Relaxed structures: Nb2SnMoS8

A uniaxial stress strained a sheet of Nb2SnMoS8 along a shortest lattice vector. Positive strain is tensile. The atoms and the rest of the lattice relaxed, so that the only stress is the imposed one.

A sheet of Nb2SnMoS8, +0.8% uniaxial strain along a shortest lattice vector, relaxed in PBE (GPAW):
12
Lattice="3.6539 5.9338 0 -6.7587 0.013 0 0 0 16.1462" pbc="T T F"
S 0.172 2.126 6.484
S 1.821 4.816 6.483
S -1.419 4.928 6.496
S -3.291 1.992 6.567
Sn -0.07 0.033 8.073
Nb -1.492 2.987 8.073
Mo 1.786 2.991 8.073
Nb 0.281 5.881 8.073
S -3.291 1.992 9.579
S -1.419 4.928 9.65
S 0.172 2.126 9.662
S 1.821 4.816 9.664

A sheet of Nb2SnMoS8, +1.6% uniaxial strain along a shortest lattice vector, relaxed in PBE (GPAW):
12
Lattice="3.6743 5.9102 0 -6.8123 0.0231 0 0 0 16.1462" pbc="T T F"
S 0.17 2.118 6.489
S 1.826 4.806 6.485
S -1.431 4.912 6.495
S -3.323 1.995 6.571
Sn -0.067 0.022 8.073
Nb -1.505 2.978 8.073
Mo 1.794 2.98 8.073
Nb 0.27 5.86 8.073
S -3.323 1.995 9.576
S 0.17 2.118 9.657
S 1.826 4.806 9.661
S -1.431 4.912 9.651

A sheet of Nb2SnMoS8, +3.2% uniaxial strain along a shortest lattice vector, relaxed in PBE (GPAW):
12
Lattice="3.7166 5.8602 0 -6.9195 0.0421 0 0 0 16.1462" pbc="T T F"
S 0.168 2.1 6.5
S 1.834 4.784 6.489
S -1.453 4.877 6.491
S -3.386 2.001 6.577
Nb -1.531 2.961 8.073
Mo 1.812 2.955 8.073
Nb 0.249 5.814 8.073
Sn 3.654 5.857 8.073
S -3.386 2.001 9.569
S 0.168 2.1 9.646
S 1.834 4.784 9.657
S -1.453 4.877 9.655

A sheet of Nb2SnMoS8, +3.2% uniaxial strain along a shortest lattice vector, other dimensions held, relaxed in PBE (GPAW):
12
Lattice="3.7494 5.9561 0 -6.9196 0.0038 0 0 0 16.1462" pbc="T T F"
S 0.185 2.138 6.501
S 1.86 4.841 6.495
S -1.431 4.931 6.503
S -3.37 2.001 6.582
Sn -0.072 0.014 8.073
Nb -1.514 2.993 8.073
Mo 1.825 3.005 8.073
Nb 0.282 5.891 8.073
S -3.37 2.001 9.564
S 0.185 2.138 9.645
S -1.431 4.931 9.643
S 1.86 4.841 9.651
